Relaxed structures: Sc2GeS

Superlattices of Sc2GeS and Sc2SnS were built with (11-20) interfaces. Each has n planes of Ge and then n of Sn, and n was varied. Indices refer to the conventional cell of the ordered crystal (R-3m). On the cubic axes of the simpler crystal in which S and Ge aren't told apart, (11-20) is of the type {110}. Each stands free: its atoms and lattice relaxed, so the two kinds of layer share one in-plane lattice. The two pure crystals are given unstrained, in the same structure.

Sc2GeS (R-3m), relaxed in PBEsol (GPAW):
{"group": "R-3m", "cell": {"a": 3.709, "c": 18.78}, "sites": [["Ge", "3a", 0, 0, 0], ["S", "3b", 0, 0, 0.5], ["Sc", "6c", 0, 0, 0.2479]]}

Sc2SnS (R-3m), relaxed in PBEsol (GPAW):
{"group": "R-3m", "cell": {"a": 3.543, "c": 22.12}, "sites": [["S", "3b", 0, 0, 0.5], ["Sc", "6c", 0, 0, 0.2325], ["Sn", "3a", 0, 0, 0]]}
